Relaxed structures: HfSe2

The amount of P in a sheet of strained HfSe2 was varied, by putting it in place of one Se atom in cells of 36, 21 and 12 atoms. In each cell the atoms relaxed at a fixed lattice.

P substituting for Se in a sheet of HfSe2, under -0.8% of biaxial strain in its plane, 4.17% P, relaxed in PBEsol (GPAW):
36
Lattice="11.0338 -6.3703 0 0 12.7407 0 0 0 16.1699" pbc="T T F"
Se 7.364 -4.251 6.499
Se 5.523 -1.073 6.485
Se 9.195 -1.062 6.507
Se 0.007 2.135 6.485
Se 3.671 2.135 6.485
Se 7.348 2.119 6.499
Se 11.021 2.124 6.485
Se 1.839 5.318 6.499
Se 5.517 5.309 6.507
Se 9.189 5.297 6.485
Se 3.691 8.494 6.485
P 1.839 -1.062 6.589
Hf 0.063 -0.036 8.036
Hf 3.615 -0.036 8.036
Hf 1.839 9.628 8.036
Hf 5.514 -3.184 8.086
Hf 9.209 -3.2 8.091
Hf 7.336 -0.005 8.091
Hf 1.839 3.182 8.086
Hf 5.503 3.17 8.091
Hf 9.198 3.187 8.086
Hf 0.006 6.39 8.091
Hf 3.672 6.39 8.091
Hf 7.376 6.366 8.091
Se 9.217 -5.322 9.67
Se 3.695 -2.133 9.684
Se 7.36 -2.128 9.678
Se 5.494 1.049 9.67
Se 1.839 1.082 9.684
Se 9.189 1.06 9.678
Se 7.352 4.243 9.678
Se 11.016 4.237 9.684
Se 0.002 4.253 9.678
Se 3.676 4.253 9.678
Se 5.523 7.431 9.678
Se 1.839 7.458 9.67

P substituting for Se in a sheet of HfSe2, under -0.8% of biaxial strain in its plane, 7.14% P, spin-polarized, relaxed in PBEsol (GPAW):
21
Lattice="9.1948 -3.1852 0 -1.839 9.5555 0 0 0 16.1699" pbc="T T F"
Se 5.526 -1.067 6.489
Se -0.001 2.134 6.489
Se 3.666 2.128 6.487
Se 7.347 2.118 6.489
Se 1.849 5.317 6.487
Se 5.519 5.296 6.487
P 0 8.494 6.592
Hf 3.618 -0.032 8.043
Hf 0.003 6.438 8.043
Hf -1.782 9.52 8.043
Hf 7.356 0 8.102
Hf 1.824 3.199 8.087
Hf 5.512 3.166 8.087
Hf 3.697 6.376 8.087
Se 7.381 -2.134 9.676
Se 5.496 1.045 9.676
Se 1.837 1.088 9.688
Se 3.678 4.247 9.679
Se 7.334 4.233 9.688
Se -0.004 4.274 9.676
Se 1.862 7.42 9.688

P substituting for Se in a sheet of HfSe2, under -0.8% of biaxial strain in its plane, 12.5% P, relaxed in PBEsol (GPAW):
12
Lattice="3.6779 -6.3703 0 3.6779 6.3703 0 0 0 16.1699" pbc="T T F"
Se 3.686 -4.242 6.479
Se 5.517 -1.071 6.479
Se 3.67 2.128 6.479
P 1.839 -1.062 6.595
Hf 1.839 -3.141 8.053
Hf 0.038 -0.022 8.053
Hf 3.64 -0.022 8.053
Hf 1.839 3.185 8.084
Se 3.692 -2.132 9.695
Se 1.839 1.078 9.695
Se 5.517 1.062 9.662
Se 3.663 4.239 9.695
